Relaxed structures: Cu2CdSnO4

Hydrostatic pressure was applied to Cu2CdSnO4. The atoms and the lattice relaxed at each pressure.

Cu2CdSnO4 (I4mm), unstable to distortion according to a learned potential, relaxed in rev-vdW-DF2 (VASP):
{"group": "I4mm", "cell": {"a": 5.566, "c": 6.543}, "sites": [["Cd", "2a", 0, 0, 0.4016], ["Cu", "4b", 0, 0.5, 0.1826], ["O", "8c", 0.2394, 0.2394, 0.71], ["Sn", "2a", 0, 0, 0.893]]}

Cu2CdSnO4 (I4mm), unstable to distortion according to a learned potential, relaxed in optB88-vdW (SIESTA):
{"group": "I4mm", "cell": {"a": 5.598, "c": 6.455}, "sites": [["Cd", "2a", 0, 0, 0.4152], ["Cu", "4b", 0, 0.5, 0.1807], ["O", "8c", 0.2419, 0.2419, 0.7039], ["Sn", "2a", 0, 0, 0.9079]]}

Cu2CdSnO4 (I4mm), at 5 GPa, relaxed in r2SCAN+D3(BJ) (VASP):
{"group": "I4mm", "cell": {"a": 5.491, "c": 6.219}, "sites": [["Cd", "2a", 0, 0, 0.4082], ["Cu", "4b", 0, 0.5, 0.1817], ["O", "8c", 0.2385, 0.2385, 0.7072], ["Sn", "2a", 0, 0, 0.8996]]}

Cu2CdSnO4 (I4mm), at 5 GPa, relaxed in rev-vdW-DF2 (VASP):
{"group": "I4mm", "cell": {"a": 5.523, "c": 6.26}, "sites": [["Cd", "2a", 0, 0, 0.4126], ["Cu", "4b", 0, 0.5, 0.1805], ["O", "8c", 0.24, 0.24, 0.7054], ["Sn", "2a", 0, 0, 0.9048]]}

Cu2CdSnO4 (I4mm), at 5 GPa, relaxed in optB88-vdW (SIESTA):
{"group": "I4mm", "cell": {"a": 5.554, "c": 6.25}, "sites": [["Cd", "2a", 0, 0, 0.4235], ["Cu", "4b", 0, 0.5, 0.1805], ["O", "8c", 0.2436, 0.2436, 0.6992], ["Sn", "2a", 0, 0, 0.9189]]}

Cu2CdSnO4 (I4mm), at 10 GPa, relaxed in r2SCAN+D3(BJ) (VASP):
{"group": "I4mm", "cell": {"a": 5.46, "c": 6.045}, "sites": [["Cd", "2a", 0, 0, 0.4134], ["Cu", "4b", 0, 0.5, 0.18], ["O", "8c", 0.239, 0.239, 0.705], ["Sn", "2a", 0, 0, 0.9067]]}

Cu2CdSnO4 (I4mm), at 10 GPa, relaxed in rev-vdW-DF2 (VASP):
{"group": "I4mm", "cell": {"a": 5.488, "c": 6.083}, "sites": [["Cd", "2a", 0, 0, 0.4185], ["Cu", "4b", 0, 0.5, 0.179], ["O", "8c", 0.2409, 0.2409, 0.7026], ["Sn", "2a", 0, 0, 0.913]]}

Cu2CdSnO4 (I4mm), at 10 GPa, relaxed in optB88-vdW (SIESTA):
{"group": "I4mm", "cell": {"a": 5.517, "c": 6.106}, "sites": [["Cd", "2a", 0, 0, 0.4289], ["Cu", "4b", 0, 0.5, 0.1812], ["O", "8c", 0.2454, 0.2454, 0.6956], ["Sn", "2a", 0, 0, 0.9263]]}

Cu2CdSnO4 (I4mm), at 15 GPa, relaxed in r2SCAN+D3(BJ) (VASP) (doubtful):
{"group": "I4mm", "cell": {"a": 5.431, "c": 5.916}, "sites": [["Cd", "2a", 0, 0, 0.4171], ["Cu", "4b", 0, 0.5, 0.1792], ["O", "8c", 0.2397, 0.2397, 0.7031], ["Sn", "2a", 0, 0, 0.9123]]}

Cu2CdSnO4 (I4mm), at 15 GPa, relaxed in rev-vdW-DF2 (VASP):
{"group": "I4mm", "cell": {"a": 5.457, "c": 5.952}, "sites": [["Cd", "2a", 0, 0, 0.4224], ["Cu", "4b", 0, 0.5, 0.1781], ["O", "8c", 0.2419, 0.2419, 0.7006], ["Sn", "2a", 0, 0, 0.9188]]}
